Relaxed structures: Ba3Ti2S7

One point defect at a time was put into Ba3Ti2S7: Ti vacancy; Ba vacancy (12-fold site); Ba vacancy (9-fold site). The perfect cell has 24 atoms. Its lattice was held, and the atoms relaxed.

A neutral Ti vacancy in Ba3Ti2S7 (I4/mmm), 24-atom cell, relaxed in r2SCAN:
23
Lattice="4.796 4.796 0 4.796 -4.796 0 -2.398 -2.398 -12.6708" pbc="T T T"
S 0 0 -12.577
S 2.377 -4.795 -10.28
S 0.001 -2.419 -10.28
S 4.795 -2.377 -10.28
Ti 0 0 -10.314
S 2.419 -0.001 -10.28
Ti 4.796 0 -10.108
Ba 2.398 -2.398 -8.064
Ba 2.398 2.398 -8.058
S 0 0 -7.778
S 4.796 0 -7.745
S 2.398 2.398 -5.04
S 2.398 -2.398 -4.927
Ba 0 0 -4.572
Ba 4.796 0 -4.532
Ti 2.398 -2.398 -2.522
S 4.784 -2.401 -2.344
S 2.395 -0.012 -2.344
S 7.197 0.012 -2.344
S 4.808 2.401 -2.344
Ba 0 0 -0.074
Ba 4.796 0 -0.072
S 2.398 -2.398 -0.002

A neutral Ti vacancy in Ba3Ti2S7 (I4/mmm), 24-atom cell, relaxed in PBEsol:
23
Lattice="4.7317 4.7317 0 4.7317 -4.7317 0 -2.3658 -2.3658 -12.4811" pbc="T T T"
S 0 0 -12.447
Ti 0 0 -10.175
S 2.349 -4.733 -10.137
S -0.001 -2.383 -10.137
S 4.733 -2.349 -10.137
S 2.383 0.001 -10.137
Ti 4.732 0 -9.962
Ba 2.366 -2.366 -7.957
Ba 2.366 2.366 -7.928
S 0 0 -7.663
S 4.732 0 -7.607
S 2.366 -2.366 -4.858
S 2.366 2.366 -4.919
Ba 0 0 -4.491
Ba 4.732 0 -4.449
Ti 2.366 -2.366 -2.475
S 4.746 -2.37 -2.299
S 2.362 0.014 -2.299
S 7.102 -0.014 -2.299
S 4.718 2.37 -2.299
Ba 0 0 -0.073
Ba 4.732 0 -0.074
S 2.366 -2.366 -0.004

A neutral Ba vacancy (12-fold site) in Ba3Ti2S7 (I4/mmm), 24-atom cell, relaxed in r2SCAN:
{"group": "Cmmm", "cell": {"a": 6.783, "b": 25.342, "c": 6.783}, "sites": [["Ba", "2c", 0, 0.5, 0.5], ["Ba", "4i", 0, 0.1791, 0], ["Ba", "4j", 0, 0.3182, 0.5], ["S", "2b", 0, 0.5, 0], ["S", "2d", 0, 0, 0.5], ["S", "4i", 0, 0.3069, 0], ["S", "4j", 0, 0.1926, 0.5], ["S", "16r", 0.2485, 0.4066, 0.2514], ["Ti", "4i", 0, 0.4038, 0], ["Ti", "4j", 0, 0.0957, 0.5]]}

A neutral Ba vacancy (12-fold site) in Ba3Ti2S7 (I4/mmm), 24-atom cell, relaxed in PBEsol:
{"group": "Cmmm", "cell": {"a": 6.692, "b": 24.962, "c": 6.692}, "sites": [["Ba", "2c", 0, 0.5, 0.5], ["Ba", "4i", 0, 0.1791, 0], ["Ba", "4j", 0, 0.3184, 0.5], ["S", "2b", 0, 0.5, 0], ["S", "2d", 0, 0, 0.5], ["S", "4i", 0, 0.3061, 0], ["S", "4j", 0, 0.1933, 0.5], ["S", "16r", 0.2486, 0.4067, 0.2513], ["Ti", "4i", 0, 0.4035, 0], ["Ti", "4j", 0, 0.096, 0.5]]}

A neutral Ba vacancy (9-fold site) in Ba3Ti2S7 (I4/mmm), 24-atom cell, relaxed in r2SCAN:
23
Lattice="4.796 4.796 0 4.796 -4.796 0 -2.398 -2.398 -12.6708" pbc="T T T"
Ba 2.398 2.398 -12.596
S 2.39 -4.782 -10.338
S 0.014 -2.406 -10.338
S 4.782 -2.39 -10.338
S 2.406 -0.014 -10.338
Ti 0 0 -10.038
Ti 4.796 0 -9.987
Ba 2.398 -2.398 -8.074
S 0 0 -7.804
S 4.796 0 -7.77
S 2.398 -2.398 -4.921
S 2.398 2.398 -4.871
Ba 0 0 -4.633
Ba 4.796 0 -4.614
Ti 2.398 2.398 -2.569
Ti 2.398 -2.398 -2.418
S 4.796 -2.402 -2.396
S 2.394 0 -2.396
S 7.198 0 -2.396
S 4.796 2.402 -2.396
S 2.398 -2.398 -0.044
Ba 4.796 0 -0.006
S 2.398 2.398 -0.014

A neutral Ba vacancy (9-fold site) in Ba3Ti2S7 (I4/mmm), 24-atom cell, relaxed in PBEsol:
23
Lattice="4.7317 4.7317 0 4.7317 -4.7317 0 -2.3658 -2.3658 -12.4811" pbc="T T T"
Ba 2.366 2.366 -12.411
S 2.361 -4.72 -10.192
S 0.012 -2.371 -10.192
S 4.72 -2.361 -10.192
S 2.371 -0.012 -10.192
Ti 0 0 -9.904
Ti 4.732 0 -9.866
Ba 2.366 -2.366 -7.963
S 0 0 -7.67
S 4.732 0 -7.644
S 2.366 -2.366 -4.854
S 2.366 2.366 -4.822
Ba 0 0 -4.552
Ba 4.732 0 -4.538
Ti 2.366 2.366 -2.529
Ti 2.366 -2.366 -2.386
S 4.731 -2.37 -2.35
S 2.362 0 -2.35
S 7.102 0 -2.35
S 4.732 2.37 -2.35
S 2.366 -2.366 -0.011
Ba 4.732 0 -0.004
S 2.366 2.366 -0.009
